Relaxed structures: InGaAl2O6

Biaxial strain was applied to InGaAl2O6 in the (100) plane. Positive strain is tensile. Indices refer to the conventional cell of the ordered crystal (Cm). The atoms and the rest of the lattice relaxed, so that the only stress is the imposed one.

InGaAl2O6 (Cm), -3% biaxial strain in the (100) plane, relaxed in PBE (VASP):
{"group": "Cm", "cell": {"a": 12.862, "b": 3.002, "c": 5.771, "beta": 101.68}, "sites": [["Al", "2a", 0.0821, 0, 0.7863], ["Al", "2a", 0.3469, 0, 0.6911], ["Ga", "2a", 0.4047, 0.5, 0.2015], ["In", "2a", 0.1572, 0.5, 0.3197], ["O", "2a", 0.0034, 0.5, 0.7399], ["O", "2a", 0.1623, 0, 0.071], ["O", "2a", 0.1788, 0, 0.598], ["O", "2a", 0.3329, 0.5, 0.4552], ["O", "2a", 0.3437, 0.5, 0.8848], ["O", "2a", 0.488, 0, 0.2525]]}

InGaAl2O6 (Cm), -1.5% biaxial strain in the (100) plane, relaxed in PBE (VASP):
{"group": "Cm", "cell": {"a": 12.675, "b": 3.048, "c": 5.86, "beta": 102.48}, "sites": [["Al", "2a", 0.1525, 0.5, 0.3094], ["Al", "2a", 0.4159, 0.5, 0.2114], ["Ga", "2a", 0.0984, 0, 0.8015], ["In", "2a", 0.344, 0, 0.6794], ["O", "2a", 0.0152, 0.5, 0.7488], ["O", "2a", 0.1553, 0, 0.1191], ["O", "2a", 0.1665, 0, 0.5444], ["O", "2a", 0.3209, 0.5, 0.4028], ["O", "2a", 0.337, 0.5, 0.924], ["O", "2a", 0.4943, 0, 0.259]]}

InGaAl2O6 (Cm), +1.5% biaxial strain in the (100) plane, relaxed in PBE (VASP):
{"group": "Cm", "cell": {"a": 12.303, "b": 3.141, "c": 6.038, "beta": 103.94}, "sites": [["Al", "2a", 0.0875, 0, 0.7929], ["Al", "2a", 0.3485, 0, 0.6911], ["Ga", "2a", 0.3957, 0.5, 0.1925], ["In", "2a", 0.1542, 0.5, 0.3214], ["O", "2a", 0.0099, 0.5, 0.7444], ["O", "2a", 0.1646, 0, 0.0837], ["O", "2a", 0.1792, 0, 0.5953], ["O", "2a", 0.3353, 0.5, 0.4565], ["O", "2a", 0.3465, 0.5, 0.8753], ["O", "2a", 0.4785, 0, 0.247]]}

InGaAl2O6 (Cm), +3% biaxial strain in the (100) plane, relaxed in PBE (VASP):
{"group": "Cm", "cell": {"a": 12.121, "b": 3.188, "c": 6.128, "beta": 104.6}, "sites": [["Al", "2a", 0.1511, 0.5, 0.3079], ["Al", "2a", 0.411, 0.5, 0.2052], ["Ga", "2a", 0.1071, 0, 0.8104], ["In", "2a", 0.3464, 0, 0.6785], ["O", "2a", 0.0245, 0.5, 0.7558], ["O", "2a", 0.1528, 0, 0.1266], ["O", "2a", 0.1635, 0, 0.5431], ["O", "2a", 0.321, 0.5, 0.4056], ["O", "2a", 0.3345, 0.5, 0.9135], ["O", "2a", 0.4881, 0, 0.2535]]}

InGaAl2O6 (Cm), +3% biaxial strain in the (100) plane, other dimensions held, relaxed in PBE (VASP):
{"group": "Cm", "cell": {"a": 12.507, "b": 3.188, "c": 6.128, "beta": 103.59}, "sites": [["Al", "2a", 0.1507, 0.5, 0.3081], ["Al", "2a", 0.4135, 0.5, 0.207], ["Ga", "2a", 0.1011, 0, 0.8069], ["In", "2a", 0.3452, 0, 0.6774], ["O", "2a", 0.021, 0.5, 0.7524], ["O", "2a", 0.1505, 0, 0.1241], ["O", "2a", 0.1658, 0, 0.5477], ["O", "2a", 0.3202, 0.5, 0.4021], ["O", "2a", 0.342, 0.5, 0.916], ["O", "2a", 0.4901, 0, 0.2582]]}
